Relaxed structures: Au2Ag7Sn3

In Au2Ag7Sn3, one Sn atom in 9 (next to 6 Ag and 6 Sn) was replaced by Al or Ga. All runs used one cell of 36 atoms, in which the atoms and the lattice relaxed.

Au2Ag7Sn3 (Amm2), relaxed in r2SCAN:
{"group": "Amm2", "cell": {"a": 9.625, "b": 3.058, "c": 15.906}, "sites": [["Ag", "2b", 0.5, 0, 0.0006], ["Ag", "2b", 0.5, 0, 0.3344], ["Ag", "2b", 0.5, 0, 0.6655], ["Ag", "4c", 0.2647, 0, 0.5562], ["Ag", "4c", 0.2661, 0, 0.2219], ["Au", "4c", 0.2625, 0, 0.8895], ["Sn", "2a", 0, 0, 0.3332], ["Sn", "2a", 0, 0, 0.6661], ["Sn", "2a", 0, 0, 0.9983]]}

Al substituting for Sn (next to 6 Ag and 6 Sn) in Au2Ag7Sn3 (Amm2), 1 in 9, relaxed in r2SCAN:
{"group": "Amm2", "cell": {"a": 9.585, "b": 9.114, "c": 15.822}, "sites": [["Ag", "2b", 0.5, 0, 0.0008], ["Ag", "2b", 0.5, 0, 0.3339], ["Ag", "2b", 0.5, 0, 0.6655], ["Ag", "4c", 0.2581, 0, 0.5592], ["Ag", "4c", 0.2642, 0, 0.2216], ["Ag", "4e", 0.5, 0.1641, 0.5008], ["Ag", "4e", 0.5, 0.1675, 0.8326], ["Ag", "4e", 0.5, 0.1686, 0.1669], ["Ag", "8f", 0.2597, 0.1623, 0.7205], ["Ag", "8f", 0.2648, 0.1664, 0.0561], ["Al", "2a", 0, 0, 0.6661], ["Au", "4c", 0.2629, 0, 0.8901], ["Au", "8f", 0.2613, 0.1671, 0.3895], ["Sn", "2a", 0, 0, 0.3333], ["Sn", "2a", 0, 0, 0.9983], ["Sn", "4d", 0, 0.163, 0.8303], ["Sn", "4d", 0, 0.164, 0.5014], ["Sn", "4d", 0, 0.1739, 0.166]]}

Al substituting for Sn (next to 6 Ag and 6 Sn) in Au2Ag7Sn3 (Amm2), 1 in 9, relaxed in PBEsol:
{"group": "Amm2", "cell": {"a": 9.449, "b": 9.012, "c": 15.668}, "sites": [["Ag", "2b", 0.5, 0, 0.0006], ["Ag", "2b", 0.5, 0, 0.3336], ["Ag", "2b", 0.5, 0, 0.6657], ["Ag", "4c", 0.2573, 0, 0.5589], ["Ag", "4c", 0.2625, 0, 0.2217], ["Ag", "4e", 0.5, 0.1643, 0.5007], ["Ag", "4e", 0.5, 0.1675, 0.8323], ["Ag", "4e", 0.5, 0.1683, 0.1669], ["Ag", "8f", 0.2586, 0.1626, 0.7207], ["Ag", "8f", 0.2633, 0.1665, 0.056], ["Al", "2a", 0, 0, 0.6663], ["Au", "4c", 0.262, 0, 0.8897], ["Au", "8f", 0.2604, 0.1671, 0.3895], ["Sn", "2a", 0, 0, 0.3332], ["Sn", "2a", 0, 0, 0.9988], ["Sn", "4d", 0, 0.1635, 0.8306], ["Sn", "4d", 0, 0.1643, 0.5016], ["Sn", "4d", 0, 0.1728, 0.1661]]}

Al substituting for Sn (next to 6 Ag and 6 Sn) in Au2Ag7Sn3 (Amm2), 1 in 9, relaxed in HSE06:
{"group": "Amm2", "cell": {"a": 9.631, "b": 9.145, "c": 15.909}, "sites": [["Ag", "2b", 0.5, 0, 0.3346], ["Ag", "2b", 0.5, 0, 0.6652], ["Ag", "2b", 0.5, 0, 0.9997], ["Ag", "4c", 0.2569, 0, 0.5582], ["Ag", "4c", 0.2617, 0, 0.2227], ["Ag", "4e", 0.5, 0.165, 0.5], ["Ag", "4e", 0.5, 0.1674, 0.8335], ["Ag", "4e", 0.5, 0.1676, 0.1664], ["Ag", "8f", 0.2587, 0.1628, 0.7212], ["Ag", "8f", 0.2623, 0.1663, 0.0555], ["Al", "2a", 0, 0, 0.6662], ["Au", "4c", 0.2601, 0, 0.8898], ["Au", "8f", 0.2588, 0.1671, 0.3895], ["Sn", "2a", 0, 0, 0.3336], ["Sn", "2a", 0, 0, 0.9986], ["Sn", "4d", 0, 0.1632, 0.8305], ["Sn", "4d", 0, 0.1643, 0.5015], ["Sn", "4d", 0, 0.1735, 0.1662]]}

Ga substituting for Sn (next to 6 Ag and 6 Sn) in Au2Ag7Sn3 (Amm2), 1 in 9, relaxed in r2SCAN:
{"group": "Amm2", "cell": {"a": 9.612, "b": 9.098, "c": 15.822}, "sites": [["Ag", "2b", 0.5, 0, 0.0003], ["Ag", "2b", 0.5, 0, 0.3337], ["Ag", "2b", 0.5, 0, 0.6655], ["Ag", "4c", 0.2608, 0, 0.5582], ["Ag", "4c", 0.2641, 0, 0.2218], ["Ag", "4e", 0.5, 0.1653, 0.5004], ["Ag", "4e", 0.5, 0.1672, 0.1661], ["Ag", "4e", 0.5, 0.1672, 0.8334], ["Ag", "8f", 0.2626, 0.1641, 0.7212], ["Ag", "8f", 0.2642, 0.1667, 0.0562], ["Au", "4c", 0.262, 0, 0.8894], ["Au", "8f", 0.2613, 0.1665, 0.3895], ["Ga", "2a", 0, 0, 0.6665], ["Sn", "2a", 0, 0, 0.3332], ["Sn", "2a", 0, 0, 0.9986], ["Sn", "4d", 0, 0.1634, 0.8305], ["Sn", "4d", 0, 0.1636, 0.5012], ["Sn", "4d", 0, 0.1741, 0.1664]]}

Ga substituting for Sn (next to 6 Ag and 6 Sn) in Au2Ag7Sn3 (Amm2), 1 in 9, relaxed in PBEsol:
{"group": "Amm2", "cell": {"a": 9.471, "b": 9.003, "c": 15.653}, "sites": [["Ag", "2b", 0.5, 0, 0.0003], ["Ag", "2b", 0.5, 0, 0.3336], ["Ag", "2b", 0.5, 0, 0.6658], ["Ag", "4c", 0.2594, 0, 0.5581], ["Ag", "4c", 0.2626, 0, 0.2218], ["Ag", "4e", 0.5, 0.1651, 0.5005], ["Ag", "4e", 0.5, 0.1674, 0.8329], ["Ag", "4e", 0.5, 0.1674, 0.1664], ["Ag", "8f", 0.2607, 0.1641, 0.7211], ["Ag", "8f", 0.2629, 0.1667, 0.0561], ["Au", "4c", 0.2614, 0, 0.8892], ["Au", "8f", 0.2604, 0.1667, 0.3895], ["Ga", "2a", 0, 0, 0.6666], ["Sn", "2a", 0, 0, 0.3332], ["Sn", "2a", 0, 0, 0.9989], ["Sn", "4d", 0, 0.1639, 0.8305], ["Sn", "4d", 0, 0.1639, 0.5017], ["Sn", "4d", 0, 0.1728, 0.1664]]}

Ga substituting for Sn (next to 6 Ag and 6 Sn) in Au2Ag7Sn3 (Amm2), 1 in 9, relaxed in HSE06:
{"group": "Amm2", "cell": {"a": 9.652, "b": 9.13, "c": 15.918}, "sites": [["Ag", "2b", 0.5, 0, 0.3342], ["Ag", "2b", 0.5, 0, 0.6652], ["Ag", "2b", 0.5, 0, 0.9995], ["Ag", "4c", 0.2591, 0, 0.5575], ["Ag", "4c", 0.2617, 0, 0.2226], ["Ag", "4e", 0.5, 0.1656, 0.4996], ["Ag", "4e", 0.5, 0.1669, 0.1657], ["Ag", "4e", 0.5, 0.1671, 0.8339], ["Ag", "8f", 0.2608, 0.1644, 0.7219], ["Ag", "8f", 0.2619, 0.1667, 0.0555], ["Au", "4c", 0.2595, 0, 0.8894], ["Au", "8f", 0.2589, 0.1665, 0.3895], ["Ga", "2a", 0, 0, 0.6667], ["Sn", "2a", 0, 0, 0.3335], ["Sn", "2a", 0, 0, 0.9988], ["Sn", "4d", 0, 0.1636, 0.8308], ["Sn", "4d", 0, 0.1637, 0.5014], ["Sn", "4d", 0, 0.1735, 0.1665]]}
